Relaxed structures: ScAl3N4

One point defect at a time was put into ScAl3N4: N vacancy (next to 4 Al and 2 Sc); N vacancy (next to 6 Al); Al vacancy. The perfect cell has 32 atoms. Its lattice was held, and the atoms relaxed.

ScAl3N4 (Pm-3m), relaxed in r2SCAN+D3(BJ)-ATM:
{"group": "Pm-3m", "cell": {"a": 4.178}, "sites": [["Al", "3d", 0, 0, 0.5], ["N", "1a", 0, 0, 0], ["N", "3c", 0, 0.5, 0.5], ["Sc", "1b", 0.5, 0.5, 0.5]]}

A neutral N vacancy (next to 4 Al and 2 Sc) in ScAl3N4 (Pm-3m), 32-atom cell, spin-polarized, relaxed in r2SCAN:
{"group": "I4/mmm", "cell": {"a": 8.376, "c": 8.376}, "sites": [["Al", "8f", 0.25, 0.25, 0.25], ["Al", "8i", 0, 0.2636, 0], ["Al", "8j", 0, 0.2399, 0.5], ["N", "2b", 0, 0, 0.5], ["N", "4c", 0, 0.5, 0], ["N", "8h", 0.2428, 0.2428, 0.5], ["N", "16n", 0, 0.2497, 0.2441], ["Sc", "4d", 0, 0.5, 0.25], ["Sc", "4e", 0, 0, 0.2268]]}

A neutral N vacancy (next to 4 Al and 2 Sc) in ScAl3N4 (Pm-3m), 32-atom cell, spin-polarized, relaxed in r2SCAN+D3(BJ)-ATM:
{"group": "I4/mmm", "cell": {"a": 8.356, "c": 8.356}, "sites": [["Al", "8f", 0.25, 0.25, 0.25], ["Al", "8i", 0, 0.2633, 0], ["Al", "8j", 0, 0.2401, 0.5], ["N", "2b", 0, 0, 0.5], ["N", "4c", 0, 0.5, 0], ["N", "8h", 0.2431, 0.2431, 0.5], ["N", "16n", 0, 0.2497, 0.2443], ["Sc", "4d", 0, 0.5, 0.25], ["Sc", "4e", 0, 0, 0.227]]}

A neutral N vacancy (next to 6 Al) in ScAl3N4 (Pm-3m), 32-atom cell, relaxed in r2SCAN:
{"group": "Im-3m", "cell": {"a": 8.376}, "sites": [["Al", "12d", 0, 0.25, 0.5], ["Al", "12e", 0, 0, 0.258], ["N", "6b", 0, 0, 0.5], ["N", "24h", 0, 0.2493, 0.2493], ["Sc", "8c", 0.25, 0.25, 0.25]]}

A neutral N vacancy (next to 6 Al) in ScAl3N4 (Pm-3m), 32-atom cell, relaxed in r2SCAN+D3(BJ)-ATM:
{"group": "Im-3m", "cell": {"a": 8.356}, "sites": [["Al", "12d", 0, 0.25, 0.5], ["Al", "12e", 0, 0, 0.2578], ["N", "6b", 0, 0, 0.5], ["N", "24h", 0, 0.2493, 0.2493], ["Sc", "8c", 0.25, 0.25, 0.25]]}

A neutral Al vacancy in ScAl3N4 (Pm-3m), 32-atom cell, spin-polarized, relaxed in r2SCAN:
{"group": "I4/mmm", "cell": {"a": 8.376, "c": 8.376}, "sites": [["Al", "2b", 0, 0, 0.5], ["Al", "4c", 0, 0.5, 0], ["Al", "16n", 0, 0.2458, 0.2461], ["N", "4d", 0, 0.5, 0.25], ["N", "4e", 0, 0, 0.2639], ["N", "8f", 0.25, 0.25, 0.25], ["N", "8i", 0, 0.2728, 0], ["N", "8j", 0, 0.246, 0.5], ["Sc", "8h", 0.2447, 0.2447, 0]]}

A neutral Al vacancy in ScAl3N4 (Pm-3m), 32-atom cell, spin-polarized, relaxed in PBE (doubtful):
{"group": "I4/mmm", "cell": {"a": 8.432, "c": 8.432}, "sites": [["Al", "2b", 0, 0, 0.5], ["Al", "4c", 0, 0.5, 0], ["Al", "16n", 0, 0.2451, 0.2467], ["N", "4d", 0, 0.5, 0.25], ["N", "4e", 0, 0, 0.2654], ["N", "8f", 0.25, 0.25, 0.25], ["N", "8i", 0, 0.2724, 0], ["N", "8j", 0, 0.2467, 0.5], ["Sc", "8h", 0.2443, 0.2443, 0]]}

A neutral Al vacancy in ScAl3N4 (Pm-3m), 32-atom cell, spin-polarized, relaxed in r2SCAN+D3(BJ)-ATM:
{"group": "I4/mmm", "cell": {"a": 8.356, "c": 8.356}, "sites": [["Al", "2b", 0, 0, 0.5], ["Al", "4c", 0, 0.5, 0], ["Al", "16n", 0, 0.2457, 0.2461], ["N", "4d", 0, 0.5, 0.25], ["N", "4e", 0, 0, 0.2637], ["N", "8f", 0.25, 0.25, 0.25], ["N", "8i", 0, 0.2725, 0], ["N", "8j", 0, 0.2461, 0.5], ["Sc", "8h", 0.2446, 0.2446, 0]]}
